Tetragonal Sc4HfPd5 from first principles

The starting structure is a calculated one from the Alexandria database (agm003647313).

r2SCAN: meta-GGA DFT (our DFT code), gave the structure
HSE06: hybrid DFT (our DFT code), at the r2SCAN geometry
PBEsol: plane-wave DFT (our DFT code), relaxed for itself
PET-OMat-S: machine-learned potential, relaxed for itself

Computing times, on virtual CPUs of a shared AMD EPYC server
Method | k-points | One run
r2SCAN (our DFT code) | 9×9×2 | 59 s on 1 CPU
r2SCAN (VASP) | 9×9×2 | not given
PBEsol (our DFT code) | 9×9×2 | 41 s on 1 CPU
HSE06 (our DFT code) | 9×9×2 | 54 s on 6 CPUs
HSEsol (our DFT code) | 9×9×2 | 52 s on 6 CPUs
PET-OMat-S | n/a | under 1 s on 1 CPU
One run is the wall time to compute the 10-atom cell from scratch, at fixed geometry with those k-points, plus any analysis of its bands, orbitals and charges, which differs between methods.

HSE06 tends to make a metal's bands too wide and its moments too large, so a GGA is often nearer to measurement. The density of states is a broadened average over interpolated bands, and can be 20% or more from the value at the Fermi level itself.

{"space_group": "P4/mmm (No. 123)", "abc_angstrom": [3.294, 3.294, 16.607], "angles": [90, 90, 90], "sites": [["Sc", "2g", 0, 0, 0.2038], ["Sc", "2g", 0, 0, 0.4011], ["Pd", "1d", 0.5, 0.5, 0.5], ["Pd", "2h", 0.5, 0.5, 0.0951], ["Pd", "2h", 0.5, 0.5, 0.3012], ["Hf", "1a", 0, 0, 0]]}

Property | Method and value
Formation energy (eV/atom) | r2SCAN gives −0.869, PBEsol gives −0.840, PET-OMat-S gives −0.839
Volume per atom (Å³) | r2SCAN gives 18.02, PBEsol gives 17.53, PET-OMat-S gives 18.37
Bulk modulus (GPa) | PBEsol gives 124, PET-OMat-S gives 111
Density of states at E_F (states/eV per atom) | r2SCAN gives 0.67, HSE06 gives 0.52, PBEsol gives 0.75
Highest phonon at Γ (cm⁻¹) | PBEsol gives 249, PET-OMat-S gives 241

It has no band gap in r2SCAN. It has none in HSE06 or HSEsol either.

At 0 K, PBEsol finds no imaginary vibration at the zone centre.